Computed properties of CaAu5Si2 (Immm)

The starting structure is a calculated one from the Alexandria database (agm005944015).

r2SCAN: meta-GGA DFT (our DFT code), gave the structure
HSE06: hybrid DFT (our DFT code), relaxed for itself
PBEsol: plane-wave DFT (VASP), relaxed for itself
PET-MAD-S 1.6: machine-learned potential, relaxed for itself

Computing times, on virtual CPUs of a shared AMD EPYC server
Method | k-points | One run
r2SCAN (our DFT code) | 10×10×10 | 2.7 min on 1 CPU
r2SCAN (VASP) | 10×10×10 | not given
PBEsol (VASP) | 10×10×10 | not given
rMS-RPBEl (VASP) | 10×10×10 | not given
r2SCAN+SOC (our DFT code) | 10×10×10 | 1.7 min on 4 CPUs
HSE12s+SOC (our DFT code) | 8×8×8 | 6.1 min on 16 CPUs
HSE06 (our DFT code) | 8×8×8 | 63 s on 12 CPUs
PET-MAD-S 1.6 | n/a | under 1 s on 1 CPU
One run is the wall time to compute the 8-atom cell from scratch, at fixed geometry with those k-points, plus any analysis of its bands, orbitals and charges, which differs between methods.

HSE06 tends to make a metal's bands too wide and its moments too large, so a GGA is often nearer to measurement. The density of states is a broadened average over interpolated bands, and can be 20% or more from the value at the Fermi level itself. The k-mesh alone can make changes of about 3% in the density of states, so its trend here is hardly resolved.

The crystal is orthorhombic (Immm). Its primitive cell in extended XYZ format, in Å:
8
Lattice="3.5688 5.0084 -2.1299 -3.5688 5.0084 2.1299 3.5688 -5.0084 2.1299" pbc="T T T"
Si 0 2.544 2.13
Si 3.569 2.464 0
Ca 0 0 0
Au 3.569 0 0
Au 1.456 3.562 0
Au 2.113 1.447 2.13
Au 2.113 -1.447 2.13
Au 1.456 6.455 0

Property | Method and value
Formation energy (eV/atom) | r2SCAN gives −0.327, HSE06 gives −0.293, PBEsol gives −0.356, PET-MAD-S 1.6 gives −0.323
Volume per atom (Å³) | r2SCAN gives 19.03, HSE06 gives 19.09, PBEsol gives 18.56, PET-MAD-S 1.6 gives 19.02
Density of states at E_F (states/eV per atom) | r2SCAN gives 0.29, HSE06 gives 0.26, PBEsol gives 0.32
Highest phonon at Γ (cm⁻¹) | HSE06 gives 369, PET-MAD-S 1.6 gives 361

It has no band gap in r2SCAN. It has none in HSE12s+SOC or HSE06 either.

At 0 K, HSE06 finds no imaginary vibration at the zone centre, though PET-MAD-S 1.6 finds a vibration that is very soft or unstable.